Relaxed structures: CsRb4I5

In CsRb4I5, one I atom in 15 (site 1 of 3) was replaced by Se, Br or Te. All runs used one cell of 30 atoms, in which the atoms and the lattice relaxed.

Se substituting for I (site 1 of 3) in CsRb4I5 (Immm), 1 in 15, spin-polarized, relaxed in HSE06:
{"group": "C2/m", "cell": {"a": 9.162, "b": 26.529, "c": 12.999, "beta": 90.02}, "sites": [["Cs", "2b", 0, 0.5, 0], ["Cs", "4i", 0.1773, 0, 0.3372], ["I", "4h", 0, 0.1042, 0.5], ["I", "4h", 0, 0.3011, 0.5], ["I", "4i", 0.1609, 0, 0.8309], ["I", "8j", 0.1664, 0.3949, 0.8327], ["I", "8j", 0.1682, 0.1984, 0.8325], ["Rb", "4g", 0, 0.1008, 0], ["Rb", "4g", 0, 0.2971, 0], ["Rb", "8j", 0.1635, 0.4014, 0.3367], ["Rb", "8j", 0.1655, 0.2027, 0.3333], ["Se", "2d", 0, 0.5, 0.5]]}

Se substituting for I (site 1 of 3) in CsRb4I5 (Immm), 1 in 15, spin-polarized, relaxed in PBEsol:
{"group": "C2/m", "cell": {"a": 8.963, "b": 25.982, "c": 12.698, "beta": 90.3}, "sites": [["Cs", "2c", 0, 0, 0.5], ["Cs", "4i", 0.1829, 0.5, 0.841], ["I", "4g", 0, 0.1989, 0], ["I", "4g", 0, 0.3955, 0], ["I", "4i", 0.1564, 0.5, 0.3288], ["I", "8j", 0.1659, 0.105, 0.3327], ["I", "8j", 0.1684, 0.3019, 0.3325], ["Rb", "4h", 0, 0.2032, 0.5], ["Rb", "4h", 0, 0.3994, 0.5], ["Rb", "8j", 0.1641, 0.0984, 0.8372], ["Rb", "8j", 0.1658, 0.2972, 0.8332], ["Se", "2a", 0, 0, 0]]}

Se substituting for I (site 1 of 3) in CsRb4I5 (Immm), 1 in 15, spin-polarized, relaxed in r2SCAN:
{"group": "C2/m", "cell": {"a": 9.106, "b": 26.397, "c": 12.908, "beta": 90.13}, "sites": [["Cs", "2b", 0, 0.5, 0], ["Cs", "4i", 0.1807, 0, 0.3396], ["I", "4h", 0, 0.1049, 0.5], ["I", "4h", 0, 0.3013, 0.5], ["I", "4i", 0.1589, 0, 0.8299], ["I", "8j", 0.1661, 0.3945, 0.8327], ["I", "8j", 0.1681, 0.1982, 0.8325], ["Rb", "4g", 0, 0.1006, 0], ["Rb", "4g", 0, 0.2967, 0], ["Rb", "8j", 0.1644, 0.4014, 0.3366], ["Rb", "8j", 0.1658, 0.203, 0.3333], ["Se", "2d", 0, 0.5, 0.5]]}

Br substituting for I (site 1 of 3) in CsRb4I5 (Immm), 1 in 15, relaxed in HSE06:
{"group": "C2/m", "cell": {"a": 9.173, "b": 26.503, "c": 12.972, "beta": 90.01}, "sites": [["Br", "2c", 0, 0, 0.5], ["Cs", "2a", 0, 0, 0], ["Cs", "4i", 0.1786, 0.5, 0.661], ["I", "4h", 0, 0.1982, 0.5], ["I", "4h", 0, 0.3949, 0.5], ["I", "4i", 0.1631, 0.5, 0.1701], ["I", "8j", 0.1656, 0.1053, 0.1675], ["I", "8j", 0.1686, 0.302, 0.1677], ["Rb", "4g", 0, 0.2031, 0], ["Rb", "4g", 0, 0.3995, 0], ["Rb", "8j", 0.1633, 0.098, 0.6622], ["Rb", "8j", 0.1654, 0.2971, 0.667]]}

Br substituting for I (site 1 of 3) in CsRb4I5 (Immm), 1 in 15, relaxed in PBEsol:
{"group": "C2/m", "cell": {"a": 8.981, "b": 25.949, "c": 12.7, "beta": 90.01}, "sites": [["Br", "2b", 0, 0.5, 0], ["Cs", "2d", 0, 0.5, 0.5], ["Cs", "4i", 0.1789, 0, 0.1611], ["I", "4g", 0, 0.1051, 0], ["I", "4g", 0, 0.3019, 0], ["I", "4i", 0.1624, 0, 0.6701], ["I", "8j", 0.1656, 0.3945, 0.6672], ["I", "8j", 0.1691, 0.1975, 0.6682], ["Rb", "4h", 0, 0.1002, 0.5], ["Rb", "4h", 0, 0.2964, 0.5], ["Rb", "8j", 0.163, 0.4025, 0.1619], ["Rb", "8j", 0.1654, 0.203, 0.1669]]}

Br substituting for I (site 1 of 3) in CsRb4I5 (Immm), 1 in 15, relaxed in r2SCAN:
{"group": "C2/m", "cell": {"a": 9.12, "b": 26.36, "c": 12.895, "beta": 90.04}, "sites": [["Br", "2b", 0, 0.5, 0], ["Cs", "2d", 0, 0.5, 0.5], ["Cs", "4i", 0.1791, 0, 0.161], ["I", "4g", 0, 0.1055, 0], ["I", "4g", 0, 0.302, 0], ["I", "4i", 0.1625, 0, 0.6702], ["I", "8j", 0.1656, 0.3941, 0.6673], ["I", "8j", 0.169, 0.1976, 0.6681], ["Rb", "4h", 0, 0.1003, 0.5], ["Rb", "4h", 0, 0.2963, 0.5], ["Rb", "8j", 0.1629, 0.4024, 0.1618], ["Rb", "8j", 0.1654, 0.2033, 0.1669]]}

Te substituting for I (site 1 of 3) in CsRb4I5 (Immm), 1 in 15, spin-polarized, relaxed in HSE06:
{"group": "C2/m", "cell": {"a": 9.204, "b": 26.639, "c": 13.053, "beta": 90.13}, "sites": [["Cs", "2a", 0, 0, 0], ["Cs", "4i", 0.1664, 0.5, 0.6684], ["I", "4h", 0, 0.1999, 0.5], ["I", "4h", 0, 0.3957, 0.5], ["I", "4i", 0.1641, 0.5, 0.1655], ["I", "8j", 0.1662, 0.3004, 0.1665], ["I", "8j", 0.1675, 0.1052, 0.1664], ["Rb", "4g", 0, 0.2024, 0], ["Rb", "4g", 0, 0.3986, 0], ["Rb", "8j", 0.1665, 0.1016, 0.6677], ["Rb", "8j", 0.1668, 0.2978, 0.6662], ["Te", "2c", 0, 0, 0.5]]}

Te substituting for I (site 1 of 3) in CsRb4I5 (Immm), 1 in 15, spin-polarized, relaxed in PBEsol:
{"group": "C2/m", "cell": {"a": 8.992, "b": 26.085, "c": 12.77, "beta": 90.04}, "sites": [["Cs", "2c", 0, 0, 0.5], ["Cs", "4i", 0.1701, 0.5, 0.834], ["I", "4g", 0, 0.1997, 0], ["I", "4g", 0, 0.3957, 0], ["I", "4i", 0.1613, 0.5, 0.3331], ["I", "8j", 0.1662, 0.3005, 0.3336], ["I", "8j", 0.1671, 0.1051, 0.3336], ["Rb", "4h", 0, 0.2024, 0.5], ["Rb", "4h", 0, 0.3988, 0.5], ["Rb", "8j", 0.1668, 0.2977, 0.8337], ["Rb", "8j", 0.1673, 0.1014, 0.8324], ["Te", "2a", 0, 0, 0]]}

Te substituting for I (site 1 of 3) in CsRb4I5 (Immm), 1 in 15, spin-polarized, relaxed in r2SCAN:
{"group": "C2/m", "cell": {"a": 9.151, "b": 26.505, "c": 12.96, "beta": 90.02}, "sites": [["Cs", "2d", 0, 0.5, 0.5], ["Cs", "4i", 0.1685, 0, 0.1662], ["I", "4g", 0, 0.105, 0], ["I", "4g", 0, 0.3003, 0], ["I", "4i", 0.1628, 0, 0.6662], ["I", "8j", 0.166, 0.1995, 0.6662], ["I", "8j", 0.1671, 0.3945, 0.6668], ["Rb", "4h", 0, 0.1012, 0.5], ["Rb", "4h", 0, 0.2975, 0.5], ["Rb", "8j", 0.167, 0.2026, 0.1664], ["Rb", "8j", 0.1678, 0.3983, 0.1679], ["Te", "2b", 0, 0.5, 0]]}
